Relaxed structures: Zr3TiO8

Biaxial strain was applied to Zr3TiO8 in the (001) plane. Positive strain is tensile. Indices refer to the conventional cell of the ordered crystal (P-43m). The atoms and the rest of the lattice relaxed, so that the only stress is the imposed one.

Zr3TiO8 (P-43m), relaxed in AM05 (VASP):
{"group": "P-43m", "cell": {"a": 5.059}, "sites": [["O", "4e", 0.2069, 0.2069, 0.2069], ["O", "4e", 0.288, 0.288, 0.712], ["Ti", "1b", 0.5, 0.5, 0.5], ["Zr", "3d", 0, 0, 0.5]]}

Zr3TiO8 (P-43m), relaxed in r2SCAN+D3(BJ)-ATM (our DFT code):
{"group": "P-43m", "cell": {"a": 5.068}, "sites": [["O", "4e", 0.2067, 0.2067, 0.2067], ["O", "4e", 0.2887, 0.2887, 0.7113], ["Ti", "1b", 0.5, 0.5, 0.5], ["Zr", "3d", 0, 0, 0.5]]}

Zr3TiO8 (P-43m), -1.6% biaxial strain in the (001) plane, relaxed in r2SCAN (our DFT code):
{"group": "P-42m", "cell": {"a": 4.996, "c": 5.143}, "sites": [["O", "4n", 0.2103, 0.2103, 0.203], ["O", "4n", 0.2841, 0.2841, 0.7039], ["Ti", "1b", 0.5, 0.5, 0.5], ["Zr", "1c", 0, 0, 0.5], ["Zr", "2e", 0, 0.5, 0]]}

Zr3TiO8 (P-43m), -1.6% biaxial strain in the (001) plane, relaxed in PBEsol (our DFT code):
{"group": "P-42m", "cell": {"a": 4.972, "c": 5.116}, "sites": [["O", "4n", 0.2109, 0.2109, 0.2048], ["O", "4n", 0.2837, 0.2837, 0.706], ["Ti", "1b", 0.5, 0.5, 0.5], ["Zr", "1c", 0, 0, 0.5], ["Zr", "2e", 0, 0.5, 0]]}

Zr3TiO8 (P-43m), -1.6% biaxial strain in the (001) plane, relaxed in AM05 (VASP):
{"group": "P-42m", "cell": {"a": 4.978, "c": 5.121}, "sites": [["O", "4n", 0.2106, 0.2106, 0.2043], ["O", "4n", 0.2836, 0.2836, 0.7057], ["Ti", "1b", 0.5, 0.5, 0.5], ["Zr", "1c", 0, 0, 0.5], ["Zr", "2e", 0, 0.5, 0]]}

Zr3TiO8 (P-43m), -0.8% biaxial strain in the (001) plane, relaxed in r2SCAN (our DFT code):
{"group": "P-42m", "cell": {"a": 5.037, "c": 5.109}, "sites": [["O", "4n", 0.2083, 0.2083, 0.2047], ["O", "4n", 0.2865, 0.2865, 0.7075], ["Ti", "1b", 0.5, 0.5, 0.5], ["Zr", "1c", 0, 0, 0.5], ["Zr", "2e", 0, 0.5, 0]]}

Zr3TiO8 (P-43m), -0.8% biaxial strain in the (001) plane, relaxed in PBEsol (our DFT code):
{"group": "P-42m", "cell": {"a": 5.013, "c": 5.084}, "sites": [["O", "4n", 0.209, 0.209, 0.206], ["O", "4n", 0.2858, 0.2858, 0.709], ["Ti", "1b", 0.5, 0.5, 0.5], ["Zr", "1c", 0, 0, 0.5], ["Zr", "2e", 0, 0.5, 0]]}

Zr3TiO8 (P-43m), -0.8% biaxial strain in the (001) plane, relaxed in AM05 (VASP):
{"group": "P-42m", "cell": {"a": 5.018, "c": 5.089}, "sites": [["O", "4n", 0.2087, 0.2087, 0.2056], ["O", "4n", 0.2858, 0.2858, 0.7088], ["Ti", "1b", 0.5, 0.5, 0.5], ["Zr", "1c", 0, 0, 0.5], ["Zr", "2e", 0, 0.5, 0]]}

Zr3TiO8 (P-43m), +0.8% biaxial strain in the (001) plane, relaxed in r2SCAN (our DFT code):
{"group": "P-42m", "cell": {"a": 5.118, "c": 5.048}, "sites": [["O", "4n", 0.2046, 0.2046, 0.2079], ["O", "4n", 0.2912, 0.2912, 0.7145], ["Ti", "1b", 0.5, 0.5, 0.5], ["Zr", "1c", 0, 0, 0.5], ["Zr", "2e", 0, 0.5, 0]]}

Zr3TiO8 (P-43m), +0.8% biaxial strain in the (001) plane, relaxed in PBEsol (our DFT code):
{"group": "P-42m", "cell": {"a": 5.094, "c": 5.025}, "sites": [["O", "4n", 0.2056, 0.2056, 0.2084], ["O", "4n", 0.2901, 0.2901, 0.7151], ["Ti", "1b", 0.5, 0.5, 0.5], ["Zr", "1c", 0, 0, 0.5], ["Zr", "2e", 0, 0.5, 0]]}

Zr3TiO8 (P-43m), +0.8% biaxial strain in the (001) plane, relaxed in AM05 (VASP):
{"group": "P-42m", "cell": {"a": 5.099, "c": 5.03}, "sites": [["O", "4n", 0.2052, 0.2052, 0.2081], ["O", "4n", 0.2903, 0.2903, 0.7151], ["Ti", "1b", 0.5, 0.5, 0.5], ["Zr", "1c", 0, 0, 0.5], ["Zr", "2e", 0, 0.5, 0]]}

Zr3TiO8 (P-43m), +1.6% biaxial strain in the (001) plane, relaxed in r2SCAN (our DFT code):
{"group": "P-42m", "cell": {"a": 5.159, "c": 5.021}, "sites": [["O", "4n", 0.2031, 0.2031, 0.2092], ["O", "4n", 0.2935, 0.2935, 0.7176], ["Ti", "1b", 0.5, 0.5, 0.5], ["Zr", "1c", 0, 0, 0.5], ["Zr", "2e", 0, 0.5, 0]]}

Zr3TiO8 (P-43m), +1.6% biaxial strain in the (001) plane, relaxed in PBEsol (our DFT code):
{"group": "P-42m", "cell": {"a": 5.134, "c": 4.998}, "sites": [["O", "4n", 0.204, 0.204, 0.2096], ["O", "4n", 0.2923, 0.2923, 0.718], ["Ti", "1b", 0.5, 0.5, 0.5], ["Zr", "1c", 0, 0, 0.5], ["Zr", "2e", 0, 0.5, 0]]}

Zr3TiO8 (P-43m), +1.6% biaxial strain in the (001) plane, relaxed in AM05 (VASP):
{"group": "P-42m", "cell": {"a": 5.14, "c": 5.004}, "sites": [["O", "4n", 0.2037, 0.2037, 0.2094], ["O", "4n", 0.2925, 0.2925, 0.7181], ["Ti", "1b", 0.5, 0.5, 0.5], ["Zr", "1c", 0, 0, 0.5], ["Zr", "2e", 0, 0.5, 0]]}

Zr3TiO8 (P-43m), +1.6% biaxial strain in the (001) plane, relaxed in r2SCAN+D3(BJ)-ATM (our DFT code):
{"group": "P-42m", "cell": {"a": 5.149, "c": 5.012}, "sites": [["O", "4n", 0.2035, 0.2035, 0.2094], ["O", "4n", 0.2931, 0.2931, 0.7176], ["Ti", "1b", 0.5, 0.5, 0.5], ["Zr", "1c", 0, 0, 0.5], ["Zr", "2e", 0, 0.5, 0]]}

Zr3TiO8 (P-43m), +1.6% biaxial strain in the (001) plane, other dimensions held, relaxed in r2SCAN (our DFT code):
{"group": "P-42m", "cell": {"a": 5.159, "c": 5.078}, "sites": [["O", "4n", 0.203, 0.203, 0.2072], ["O", "4n", 0.2927, 0.2927, 0.7148], ["Ti", "1b", 0.5, 0.5, 0.5], ["Zr", "1c", 0, 0, 0.5], ["Zr", "2e", 0, 0.5, 0]]}

Zr3TiO8 (P-43m), +1.6% biaxial strain in the (001) plane, other dimensions held, relaxed in PBEsol (our DFT code):
{"group": "P-42m", "cell": {"a": 5.134, "c": 5.053}, "sites": [["O", "4n", 0.2038, 0.2038, 0.2077], ["O", "4n", 0.2917, 0.2917, 0.7153], ["Ti", "1b", 0.5, 0.5, 0.5], ["Zr", "1c", 0, 0, 0.5], ["Zr", "2e", 0, 0.5, 0]]}

Zr3TiO8 (P-43m), +1.6% biaxial strain in the (001) plane, other dimensions held, relaxed in AM05 (VASP):
{"group": "P-42m", "cell": {"a": 5.14, "c": 5.059}, "sites": [["O", "4n", 0.2035, 0.2035, 0.2074], ["O", "4n", 0.2918, 0.2918, 0.7154], ["Ti", "1b", 0.5, 0.5, 0.5], ["Zr", "1c", 0, 0, 0.5], ["Zr", "2e", 0, 0.5, 0]]}
